Relaxed structures: GeSi4C4Sn

One point defect at a time was put into GeSi4C4Sn: C vacancy (site 3 of 4); C-on-Si antisite (site 2 of 4); Si vacancy (site 3 of 4). The perfect cell has 30 atoms. Its lattice was held, and the atoms relaxed.

A neutral C vacancy (site 3 of 4) in GeSi4C4Sn (P3m1), 30-atom cell, relaxed in PBE (GPAW):
{"group": "P31m", "cell": {"a": 5.725, "c": 14.196}, "sites": [["C", "2b", "1/3", "2/3", 0.1478], ["C", "3c", 0, 0.3299, 0.3151], ["C", "3c", 0, 0.6448, 0.9778], ["C", "3c", 0, 0.6666, 0.5387], ["Ge", "1a", 0, 0, 0.7501], ["Ge", "2b", "1/3", "2/3", 0.7515], ["Si", "1a", 0, 0, 0.0812], ["Si", "1a", 0, 0, 0.5751], ["Si", "2b", "1/3", "2/3", 0.0151], ["Si", "2b", "1/3", "2/3", 0.5769], ["Si", "3c", 0, 0.3522, 0.1804], ["Si", "3c", 0, 0.6698, 0.8494], ["Sn", "3c", 0, 0.6652, 0.3757]]}

A neutral C-on-Si antisite (site 2 of 4) in GeSi4C4Sn (P3m1), 30-atom cell, relaxed in PBE (GPAW):
{"group": "P31m", "cell": {"a": 5.725, "c": 14.196}, "sites": [["C", "1a", 0, 0, 0.0206], ["C", "1a", 0, 0, 0.1341], ["C", "2b", "1/3", "2/3", 0.1488], ["C", "3c", 0, 0.3302, 0.3194], ["C", "3c", 0, 0.6645, 0.5423], ["C", "3c", 0, 0.7126, 0.9798], ["Ge", "1a", 0, 0, 0.744], ["Ge", "2b", "1/3", "2/3", 0.7574], ["Si", "1a", 0, 0, 0.5753], ["Si", "2b", "1/3", "2/3", 0.0167], ["Si", "2b", "1/3", "2/3", 0.5818], ["Si", "3c", 0, 0.3318, 0.1872], ["Si", "3c", 0, 0.6837, 0.8452], ["Sn", "3c", 0, 0.6649, 0.3816]]}

A neutral Si vacancy (site 3 of 4) in GeSi4C4Sn (P3m1), 30-atom cell, relaxed in PBE (GPAW):
{"group": "P31m", "cell": {"a": 5.725, "c": 14.196}, "sites": [["C", "1a", 0, 0, 0.3178], ["C", "2b", "1/3", "2/3", 0.3255], ["C", "3c", 0, 0.3285, 0.9756], ["C", "3c", 0, 0.3344, 0.5431], ["C", "3c", 0, 0.5971, 0.1465], ["Ge", "3c", 0, 0.6606, 0.7494], ["Si", "2b", "1/3", "2/3", 0.1937], ["Si", "3c", 0, 0.3261, 0.8436], ["Si", "3c", 0, 0.6645, 0.0211], ["Si", "3c", 0, 0.6665, 0.5763], ["Sn", "3c", 0, 0.3248, 0.3784]]}
